Tetragonal Na2Bi2O2SSe from first principles

This crystal was built from Ag2Bi2O2SSe (P4mm) by replacing Ag by Na.

How was it computed?
The geometry is from HSE06+D3 (VASP, 520 eV cutoff) under symmetry constraints. Single-point runs followed with G0W0@r2SCAN (VASP). Values from r2SCAN+D3(BJ) (VASP) follow a separate relaxation.

Computing times, on virtual CPUs of a shared Intel Xeon server
Method | k-points | One run
HSE06+D3 (VASP) | 4×4×2 | 4.4 min on 12 CPUs
r2SCAN+D3(BJ) (VASP) | 6×6×3 | 2.4 min on 1 CPU
TASK (VASP) | 6×6×3 | 12 min on 1 CPU
revM11 (VASP) | 4×4×2 | 4.5 min on 12 CPUs
G0W0@r2SCAN (VASP) | 4×4×2 | 14 min on 16 CPUs
evGW0@r2SCAN (VASP) | 4×4×2 | 28 min on 16 CPUs
One run is the wall time to compute the 8-atom cell from scratch, at fixed geometry with those k-points, plus any analysis of its bands, orbitals and charges, which differs between methods. Semilocal runs correct the energies, forces and stresses of HSE06+D3 (VASP) for a coarse k-mesh, and a single run's time leaves them out.

The G0W0@r2SCAN gap is rough, as its basis and k-mesh aren't fully converged. Spin-orbit coupling is left out of the properties listed below, though the crystal holds Bi. The formation energy's elemental references include the S8 molecule. HSE06+D3 (VASP): In tests on layered crystals, this functional mostly had a layer's own lattice within 1%, but put the layers 2 to 3% too far apart. The HSE06+D3 k-mesh is coarse, which can put its gap about 0.05 eV off.

What does the calculation predict?
Method | Band gap (eV) | Formation energy (eV/atom) | Volume per atom (Å³) | Harmonic-mean electron mass (m_e)
HSE06+D3 | 1.75 | n/a | 18.68 | n/a
G0W0@r2SCAN | 1.97 | n/a | n/a | n/a
r2SCAN+D3(BJ) | 1.32 | −1.114 | 18.80 | 0.263

In HSE06+D3 the gap is indirect; the valence edge is mainly Se p; the conduction edge is mainly Bi p. The self-consistent evGW0@r2SCAN in the program VASP gives a band gap of 2.02 eV. revM11 typically makes a semiconductor's gap 4.3 eV too wide. The hybrid revM11 in the program VASP disagrees on the band gap, giving 6.24 eV.

What is known of its stability?
At 0 K, rev-vdW-DF2 in the program VASP finds a vibration that is very soft or unstable.

Where are the atoms?
data_Na2Bi2O2SSe
_symmetry_space_group_name_H-M 'P4mm'
_symmetry_Int_Tables_number 99
_cell_length_a 3.997
_cell_length_b 3.997
_cell_length_c 9.351
_cell_angle_alpha 90
_cell_angle_beta 90
_cell_angle_gamma 90
loop_
_atom_site_label
_atom_site_fract_x
_atom_site_fract_y
_atom_site_fract_z
O1 0 0.5 0.4866
S1 0.5 0.5 0.1907
Se1 0 0 0.79
Na1 0 0.5 0.9999
Bi1 0 0 0.3597
Bi2 0.5 0.5 0.6165